Computed properties of Cs2BeSi (Cmcm)

This crystal was derived from Cs2ZnSi (Cmcm) by replacing Zn by Be.

How was it computed?
The geometry is from PBEsol (our DFT code, 420 eV cutoff) under symmetry constraints. Single-point runs followed with the hybrid HSE06 (our DFT code) and r2SCAN (VASP). Values from the machine-learned potential PET-OMat-S follow a separate relaxation.

Computing times, on virtual CPUs of a shared Intel Xeon server
Method | k-points | One run
PBEsol (our DFT code) | 6×6×6 | 86 s on 1 CPU
r2SCAN (VASP) | 6×6×6 | not given
HSE06 (our DFT code) | 6×6×6 | 84 s on 6 CPUs
PET-OMat-S | n/a | under 1 s on 1 CPU
One run is the wall time to compute the 8-atom cell from scratch, at fixed geometry with those k-points, plus any analysis of its bands, orbitals and charges, which differs between methods.

Where are the atoms?
data_Cs2BeSi
_symmetry_space_group_name_H-M 'Cmcm'
_symmetry_Int_Tables_number 63
_cell_length_a 11.347
_cell_length_b 7.4
_cell_length_c 6.38
_cell_angle_alpha 90
_cell_angle_beta 90
_cell_angle_gamma 90
loop_
_atom_site_label
_atom_site_fract_x
_atom_site_fract_y
_atom_site_fract_z
Si1 0 0.1952 0.75
Be1 0 0 0
Cs1 0.1651 0.3413 0.25

What does the calculation predict?
Property | PBEsol | HSE06 | PET-OMat-S | r2SCAN
Band gap (eV) | 0.68 | 1.13 | n/a | 0.88
Formation energy (eV/atom) | 0.160 | n/a | 0.178 | n/a
Volume per atom (Å³) | 33.48 | n/a | 36.44 | n/a
Harmonic-mean electron mass (m_e) | 0.582 | 0.548 | n/a | 0.547
Harmonic-mean hole mass (m_e) | 0.42 | 0.51 | n/a | 0.49
Highest TO phonon at Γ (cm⁻¹) | 685 | n/a | 678 | n/a

In PBEsol the gap is indirect; the valence edge is mainly Si p; the conduction edge is mainly Cs d and Be p.

What is known of its stability?
At 0 K, PBEsol finds no imaginary vibration at the zone centre, though PET-OMat-S finds almost no stiffness against one strain. In PBEsol it is unstable against its elements.